Crystal record: CaRuFeP2 (I-4m2)

CaRuFeP2 was built from SrRuFeP2 (I-4m2) by replacing Sr by Ca.

Structure relaxed by r2SCAN in the program VASP. Also run on that structure: the hybrid HSE06 (VASP). Relaxed separately: PBEsol (VASP) and the machine-learned potential PET-OMat-S.

Computing times, on virtual CPUs of a shared AMD EPYC server
Method | k-points | One run
r2SCAN (VASP) | 11×11×11 | not given
r2SCAN (GPAW) | 11×11×11 | 95 s on 8 CPUs
PBEsol (VASP) | 11×11×11 | not given
SCAN (VASP) | 11×11×11 | not given
MS-B86bl (VASP) | 11×11×11 | not given
HSE06 (VASP) | 10×10×10 | not given
HSEsol (VASP) | 10×10×10 | not given
PET-OMat-S | n/a | under 1 s on 1 CPU
PBEsol+DMFT (w2dynamics) | 12×12×12 | not given
One run is the wall time to compute the 5-atom cell from scratch, at fixed geometry with those k-points, plus any analysis of its bands, orbitals and charges, which differs between methods. HSE06 (VASP) takes its exact exchange from every second k-point along each axis. HSEsol (VASP) takes its exact exchange from every second k-point along each axis. DMFT's k-points and times are for primitive cells, which can have fewer atoms, and one run covers its bands and all the iterations of its loop.

The properties listed below are for a state with no moment on Fe. The formation energy's elemental references include orthorhombic P. HSE06 tends to make a metal's bands too wide and its moments too large, so a GGA is often nearer to measurement. The density of states is a broadened average over interpolated bands, and can be 20% or more from the value at the Fermi level itself.

The crystal is tetragonal (I-4m2). Its primitive cell in fractional coordinates:
a, b, c = 3.93, 3.93, 5.694 Å; α, β, γ = 110.19°, 69.81°, 90°
P 0.3623 0.6377 0.2754
P 0.6377 0.3623 0.7246
Fe 0.25 0.25 0.5
Ca 0 0 0
Ru 0.75 0.75 0.5

Method | Formation energy (eV/atom) | Volume per atom (Å³) | Bulk modulus (GPa) | Density of states at E_F (states/eV per atom)
r2SCAN | −0.840 | 15.35 | n/a | 0.33
HSE06 | n/a | n/a | n/a | 0.22
PBEsol | −0.929 | 14.81 | n/a | 0.37
PET-OMat-S | −0.853 | 15.43 | 87 | n/a

It has no band gap in r2SCAN, and the states at the Fermi level are mainly Fe d and Ru d. It has none in HSE06 or HSEsol either. Dynamical mean-field theory (PBEsol+DMFT in w2dynamics; U = 6.6 eV and J = 0.82 eV on Fe d; U = 4.7 eV and J = 0.62 eV on Ru d; a static U of 2 eV on P p) describes the paramagnet at 600 K. Such results depend on U and J, and some true Mott insulators stay metals. The paramagnet is a Fermi liquid. It has a mass enhancement of 1.2 and no large unscreened d moment.

At 0 K, PET-OMat-S finds no imaginary vibration in a supercell of 40 atoms.